Relaxed structures: ZnTe

One point defect at a time was put into ZnTe: Zn vacancy; Te vacancy; H interstitial. The perfect cell has 32 atoms. Its lattice was held, and the atoms relaxed.

A neutral Zn vacancy in ZnTe (F-43m), 32-atom cell, relaxed in PBEsol (GPAW):
{"group": "I-43m", "cell": {"a": 12.108}, "sites": [["Te", "8c", 0.115, 0.115, 0.885], ["Te", "24g", 0.1255, 0.1255, 0.3736], ["Zn", "6b", 0, 0, 0.5], ["Zn", "24g", 0.0046, 0.2459, 0.7541]]}

A neutral H interstitial in ZnTe (F-43m), 32-atom cell, spin-polarized, relaxed in PBEsol (GPAW):
33
Lattice="6.0539 -6.0539 -6.0539 6.0539 6.0539 6.0539 6.0539 -6.0539 6.0539" pbc="T T T"
Zn 6.034 -5.986 -3.095
Te 7.564 -4.519 -1.539
Zn 9.121 -6.08 -0.106
Zn 6.057 -3.016 -0.029
Te 7.541 -7.51 1.454
Te 4.497 -4.482 1.475
Te 10.551 -4.502 1.455
Te 1.511 -1.488 1.492
Te 7.522 -1.456 1.475
H 1.548 1.48 1.547
Zn 9.023 -9.003 3.005
Zn 12.046 -5.984 3.003
Zn 9.075 -2.948 2.958
Zn 3.067 -2.921 3.053
Zn 5.961 -0.024 3.051
Te 7.582 -4.538 4.387
Te 10.588 -7.547 4.516
Te 13.595 -4.48 4.483
Te 10.59 -1.487 4.514
Te 7.522 1.552 4.483
Te 4.651 -1.609 4.636
Zn 9.037 -5.995 6.01
Zn 15.077 -6.032 5.976
Zn 12.09 -3.014 6.041
Zn 9.075 0.069 5.975
Zn 6.057 3.056 6.043
Zn 6.673 -3.633 6.66
Te 10.579 -4.52 7.547
Te 16.504 -4.537 7.564
Te 7.582 -1.36 7.565
Zn 9.037 -2.983 9.022
Zn 12.046 0.024 9.011
Te 10.588 -1.489 10.574
